Relaxed structures: PdBiSe

In PdBiSe, a fraction x of the Se atoms was replaced by Te. Every composition used one cell of 12 atoms with 4 of these sites, and the atoms and the lattice relaxed.

PdBiSe (P213), relaxed in optB88-vdW (SIESTA):
{"group": "P2_13", "cell": {"a": 6.607}, "sites": [["Bi", "4a", 0.1218, 0.1218, 0.1218], ["Pd", "4a", 0.2394, 0.2606, 0.7394], ["Se", "4a", 0.1304, 0.6304, 0.8696]]}

Pd4Bi4TeSe3 (R3), relaxed in PBEsol (VASP):
{"group": "R3", "cell": {"a": 9.21, "c": 11.135}, "sites": [["Bi", "3a", 0, 0, 0.1094], ["Bi", "9b", 0.0856, 0.6709, 0.2949], ["Pd", "3a", 0, 0, 0.7652], ["Pd", "9b", 0.1552, 0.3376, 0.0797], ["Se", "9b", 0.0859, 0.413, 0.5428], ["Te", "3a", 0, 0, 0.3733]]}

Pd4Bi4TeSe3 (R3), relaxed in optB88-vdW (SIESTA):
{"group": "R3", "cell": {"a": 9.463, "c": 11.464}, "sites": [["Bi", "3a", 0, 0, 0.1122], ["Bi", "9b", 0.0835, 0.6667, 0.2939], ["Pd", "3a", 0, 0, 0.7609], ["Pd", "9b", 0.1589, 0.3362, 0.0811], ["Se", "9b", 0.0856, 0.4129, 0.543], ["Te", "3a", 0, 0, 0.3728]]}

Pd2Bi2TeSe (P21), relaxed in PBEsol (VASP):
{"group": "P2_1", "cell": {"a": 6.539, "b": 6.543, "c": 6.543, "beta": 90.76}, "sites": [["Bi", "2a", 0.126, 0.1206, 0.6246], ["Bi", "2a", 0.3612, 0.3851, 0.1121], ["Pd", "2a", 0.0084, 0.7377, 0.7653], ["Pd", "2a", 0.4871, 0.759, 0.2545], ["Se", "2a", 0.1211, 0.8717, 0.1292], ["Te", "2a", 0.3754, 0.626, 0.6243]]}

Pd2Bi2TeSe (P21), relaxed in optB88-vdW (SIESTA):
{"group": "P2_1", "cell": {"a": 6.723, "b": 6.725, "c": 6.726, "beta": 90.64}, "sites": [["Bi", "2a", 0.1228, 0.1233, 0.6278], ["Bi", "2a", 0.3636, 0.3827, 0.1145], ["Pd", "2a", 0.0054, 0.7411, 0.76], ["Pd", "2a", 0.4918, 0.7552, 0.2525], ["Se", "2a", 0.1216, 0.8713, 0.129], ["Te", "2a", 0.3763, 0.6264, 0.6251]]}

Pd4Bi4Te3Se (R3), relaxed in PBEsol (VASP):
{"group": "R3", "cell": {"a": 9.307, "c": 11.48}, "sites": [["Bi", "3a", 0, 0, 0.8751], ["Bi", "9b", 0.0134, 0.7566, 0.373], ["Pd", "3a", 0, 0, 0.2441], ["Pd", "9b", 0.0099, 0.498, 0.253], ["Se", "3a", 0, 0, 0.6279], ["Te", "9b", 0.0843, 0.4161, 0.7916]]}

Pd4Bi4Te3Se (R3), relaxed in optB88-vdW (SIESTA):
{"group": "R3", "cell": {"a": 9.567, "c": 11.791}, "sites": [["Bi", "3a", 0, 0, 0.8722], ["Bi", "9b", 0.0106, 0.7552, 0.3739], ["Pd", "3a", 0, 0, 0.2475], ["Pd", "9b", 0.0065, 0.4993, 0.252], ["Se", "3a", 0, 0, 0.6279], ["Te", "9b", 0.0838, 0.4169, 0.7916]]}

PdBiTe (P213), relaxed in optB88-vdW (SIESTA):
{"group": "P2_13", "cell": {"a": 6.831}, "sites": [["Bi", "4a", 0.1194, 0.1194, 0.1194], ["Pd", "4a", 0.2469, 0.2531, 0.7469], ["Te", "4a", 0.1237, 0.6237, 0.8763]]}
